Relaxed structures: ThPtSn

In ThPtSn, one Th atom in 8 was replaced by Zr, La or Hf. All runs used one cell of 24 atoms, in which the atoms and the lattice relaxed.

ThPtSn (F-43m), relaxed in r2SCAN:
{"group": "F-43m", "cell": {"a": 6.797}, "sites": [["Pt", "4d", 0.25, 0.25, 0.75], ["Sn", "4b", 0, 0, 0.5], ["Th", "4a", 0, 0, 0]]}

ThPtSn (F-43m), relaxed in PBEsol:
{"group": "F-43m", "cell": {"a": 6.737}, "sites": [["Pt", "4d", 0.25, 0.25, 0.75], ["Sn", "4b", 0, 0, 0.5], ["Th", "4a", 0, 0, 0]]}

ThPtSn (F-43m), relaxed in r2SCAN+D3(BJ)-ATM:
{"group": "F-43m", "cell": {"a": 6.777}, "sites": [["Pt", "4d", 0.25, 0.25, 0.75], ["Sn", "4b", 0, 0, 0.5], ["Th", "4a", 0, 0, 0]]}

Zr substituting for Th in ThPtSn (F-43m), 1 in 8, relaxed in r2SCAN:
{"group": "F-43m", "cell": {"a": 13.497}, "sites": [["Pt", "16e", 0.1193, 0.1193, 0.1193], ["Pt", "16e", 0.1251, 0.1251, 0.6251], ["Sn", "4c", 0.25, 0.25, 0.25], ["Sn", "4d", 0.25, 0.25, 0.75], ["Sn", "24f", 0, 0, 0.2453], ["Th", "4b", 0, 0, 0.5], ["Th", "24g", 0.0002, 0.25, 0.25], ["Zr", "4a", 0, 0, 0]]}

Zr substituting for Th in ThPtSn (F-43m), 1 in 8, relaxed in PBEsol:
{"group": "F-43m", "cell": {"a": 13.38}, "sites": [["Pt", "16e", 0.1199, 0.1199, 0.1199], ["Pt", "16e", 0.125, 0.125, 0.625], ["Sn", "4c", 0.25, 0.25, 0.25], ["Sn", "4d", 0.25, 0.25, 0.75], ["Sn", "24f", 0, 0, 0.2456], ["Th", "4b", 0, 0, 0.5], ["Th", "24g", 0.0003, 0.25, 0.25], ["Zr", "4a", 0, 0, 0]]}

Zr substituting for Th in ThPtSn (F-43m), 1 in 8, relaxed in r2SCAN+D3(BJ)-ATM:
{"group": "F-43m", "cell": {"a": 13.457}, "sites": [["Pt", "16e", 0.1194, 0.1194, 0.1194], ["Pt", "16e", 0.1251, 0.1251, 0.6251], ["Sn", "4c", 0.25, 0.25, 0.25], ["Sn", "4d", 0.25, 0.25, 0.75], ["Sn", "24f", 0, 0, 0.2453], ["Th", "4b", 0, 0, 0.5], ["Th", "24g", 0.0002, 0.25, 0.25], ["Zr", "4a", 0, 0, 0]]}

La substituting for Th in ThPtSn (F-43m), 1 in 8, relaxed in r2SCAN:
{"group": "F-43m", "cell": {"a": 13.605}, "sites": [["La", "4a", 0, 0, 0], ["Pt", "16e", 0.1249, 0.1249, 0.6249], ["Pt", "16e", 0.1286, 0.1286, 0.1286], ["Sn", "4c", 0.25, 0.25, 0.25], ["Sn", "4d", 0.25, 0.25, 0.75], ["Sn", "24f", 0, 0, 0.2492], ["Th", "4b", 0, 0, 0.5], ["Th", "24g", 0.0001, 0.25, 0.25]]}

La substituting for Th in ThPtSn (F-43m), 1 in 8, relaxed in PBEsol:
{"group": "F-43m", "cell": {"a": 13.48}, "sites": [["La", "4a", 0, 0, 0], ["Pt", "16e", 0.1249, 0.1249, 0.6249], ["Pt", "16e", 0.128, 0.128, 0.128], ["Sn", "4c", 0.25, 0.25, 0.25], ["Sn", "4d", 0.25, 0.25, 0.75], ["Sn", "24f", 0, 0, 0.2491], ["Th", "4b", 0, 0, 0.5], ["Th", "24g", 0.0001, 0.25, 0.25]]}

La substituting for Th in ThPtSn (F-43m), 1 in 8, relaxed in r2SCAN+D3(BJ)-ATM:
{"group": "F-43m", "cell": {"a": 13.563}, "sites": [["La", "4a", 0, 0, 0], ["Pt", "16e", 0.1249, 0.1249, 0.6249], ["Pt", "16e", 0.1284, 0.1284, 0.1284], ["Sn", "4c", 0.25, 0.25, 0.25], ["Sn", "4d", 0.25, 0.25, 0.75], ["Sn", "24f", 0, 0, 0.2491], ["Th", "4b", 0, 0, 0.5], ["Th", "24g", 0.0001, 0.25, 0.25]]}

Hf substituting for Th in ThPtSn (F-43m), 1 in 8, relaxed in r2SCAN:
{"group": "F-43m", "cell": {"a": 13.49}, "sites": [["Hf", "4a", 0, 0, 0], ["Pt", "16e", 0.1178, 0.1178, 0.1178], ["Pt", "16e", 0.1252, 0.1252, 0.6252], ["Sn", "4c", 0.25, 0.25, 0.25], ["Sn", "4d", 0.25, 0.25, 0.75], ["Sn", "24f", 0, 0, 0.2454], ["Th", "4b", 0, 0, 0.5], ["Th", "24g", 0.0004, 0.25, 0.25]]}

Hf substituting for Th in ThPtSn (F-43m), 1 in 8, relaxed in PBEsol:
{"group": "F-43m", "cell": {"a": 13.375}, "sites": [["Hf", "4a", 0, 0, 0], ["Pt", "16e", 0.1185, 0.1185, 0.1185], ["Pt", "16e", 0.1251, 0.1251, 0.6251], ["Sn", "4c", 0.25, 0.25, 0.25], ["Sn", "4d", 0.25, 0.25, 0.75], ["Sn", "24f", 0, 0, 0.2459], ["Th", "4b", 0, 0, 0.5], ["Th", "24g", 0.0005, 0.25, 0.25]]}

Hf substituting for Th in ThPtSn (F-43m), 1 in 8, relaxed in r2SCAN+D3(BJ)-ATM:
{"group": "F-43m", "cell": {"a": 13.451}, "sites": [["Hf", "4a", 0, 0, 0], ["Pt", "16e", 0.1179, 0.1179, 0.1179], ["Pt", "16e", 0.1252, 0.1252, 0.6252], ["Sn", "4c", 0.25, 0.25, 0.25], ["Sn", "4d", 0.25, 0.25, 0.75], ["Sn", "24f", 0, 0, 0.2455], ["Th", "4b", 0, 0, 0.5], ["Th", "24g", 0.0004, 0.25, 0.25]]}
